Crystal record: Ru4Co2CuNiAl4 (C2/m)

This crystal was derived from Ru2CoCuAl2 (Cmmm; itself made from RuAl by substitution) by replacing 50% of the Cu by Ni in an ordered pattern.

How was it computed?
VASP relaxed the cell in PBE, with PBE PAW potentials (Al, Co, Ni, Cu, Ru_pv), a 500 eV cutoff, Gaussian smearing of 0.1 eV. That geometry also served for LAK (VASP). A copy was also relaxed with the machine-learned potential SevenNet-l3i5.

Computing times, on virtual CPUs of a shared server
Method | k-points | One run
PBE (VASP) | 7×7×5 | 3.4 min on 12 CPUs
LAK (VASP) | 7×7×5 | 13 min on 16 CPUs
SevenNet-l3i5 | n/a | 1 s on 1 CPU
One run is the wall time to compute the 12-atom cell from scratch, at fixed geometry with those k-points, plus any analysis of its bands, orbitals and charges, which differs between methods.

The density of states is a broadened average over interpolated bands, and can be 20% or more from the value at the Fermi level itself. Bulk Ru4Co2CuNiAl4 was computed with parallel spins. At its relaxed geometry under PBE, one antiparallel start ends about 50 meV per magnetic atom higher, and no other order was tried.

Where are the atoms?
data_Ru4Co2CuNiAl4
_symmetry_space_group_name_H-M 'C2/m'
_symmetry_Int_Tables_number 12
_cell_length_a 8.204
_cell_length_b 6.015
_cell_length_c 6.541
_cell_angle_alpha 90
_cell_angle_beta 108.28
_cell_angle_gamma 90
loop_
_atom_site_label
_atom_site_fract_x
_atom_site_fract_y
_atom_site_fract_z
Al1 0.3304 0 0.322
Al2 0.1695 0 0.6766
Co1 0.25 0.25 0
Ni1 0 0 0
Cu1 0 0.5 0
Ru1 0.0813 0.2488 0.3263

What does the calculation predict?
Property | PBE | SevenNet-l3i5 | LAK
Formation energy (eV/atom) | −0.308 | −0.354 | n/a
Spin moment per atom (μB) | 0.19 | n/a | 0.36
Volume per atom (Å³) | 12.77 | 12.72 | n/a
Bulk modulus (GPa) | n/a | 199 | n/a
Density of states within 0.4 eV of E_F (states/eV per atom) | 0.94 | n/a | 0.64

It has no band gap in PBE, and the states at the Fermi level are mainly Ru d and Co d.

What is known of its stability?
At 0 K, SevenNet-l3i5 finds no imaginary vibration in a supercell of 48 atoms.